Crystal record: Mn4Ru3Al (Immm)

Mn4Ru3Al was modelled from Mn4Fe3Al (Immm) by replacing Fe by Ru.

How was it computed?
The geometry is from PBEsol (Quantum ESPRESSO, 45 Ry cutoff) under symmetry constraints. Single-point runs followed with MVS (VASP).

Computing times, on virtual CPUs of a shared Intel Xeon server
Method | k-points | One run
PBEsol (Quantum ESPRESSO) | 10×10×10 | 7.2 min on 16 CPUs
MVS (VASP) | 10×10×10 | not given
PBEsol+DMFT (w2dynamics) | 8×8×8 | not given
One run is the wall time to compute the 8-atom cell from scratch, at fixed geometry with those k-points, plus any analysis of its bands, orbitals and charges, which differs between methods. DMFT's k-points and times are for primitive cells, which can have fewer atoms, and one run covers its bands and all the iterations of its loop.

The formation energy's elemental references include antiferromagnetic fcc Mn. MVS is the meta-GGA “made very simple”, a forerunner of SCAN. The density of states is a broadened average over interpolated bands, and can be 20% or more from the value at the Fermi level itself. The spins were started parallel, and another order may lie lower.

Where are the atoms?
data_Mn4Ru3Al
_symmetry_space_group_name_H-M 'Immm'
_symmetry_Int_Tables_number 71
_cell_length_a 4.157
_cell_length_b 4.304
_cell_length_c 11.145
_cell_angle_alpha 90
_cell_angle_beta 90
_cell_angle_gamma 90
loop_
_atom_site_label
_atom_site_fract_x
_atom_site_fract_y
_atom_site_fract_z
Al1 0 0 0.5
Mn1 0 0 0.2491
Mn2 0.5 0 0.1282
Ru1 0 0 0
Ru2 0 0.5 0.1373

What does the calculation predict?
Property | Method and value
Formation energy (eV/atom) | PBEsol gives 0.094
Spin moment per atom (μB) | PBEsol gives 1.01, MVS gives 1.63
Volume per atom (Å³) | PBEsol gives 12.46
Density of states at E_F (states/eV per atom) | PBEsol gives 1.32, MVS gives 1.15

It has no band gap in PBEsol, and the states at the Fermi level are mainly Mn d and Ru d. r2SCAN in the program VASP has no result, as its relaxation didn't settle in 14 steps. The machine-learned potential MACE-MPA-0 has no result, as its cell changes shape by over a third as it relaxes. Dynamical mean-field theory (PBEsol+DMFT in w2dynamics; U = 6 eV and J = 0.76 eV on Mn d; U = 4.7 eV and J = 0.62 eV on Ru d) describes the paramagnet at 600 K. Such results depend on U and J. The paramagnet is a bad metal, in which d electrons of Mn scatter too strongly to form quasiparticles, so it has no mass enhancement. It has unscreened d moments of up to 2.4 μB.

What is known of its stability?
In PBEsol it is unstable against its elements.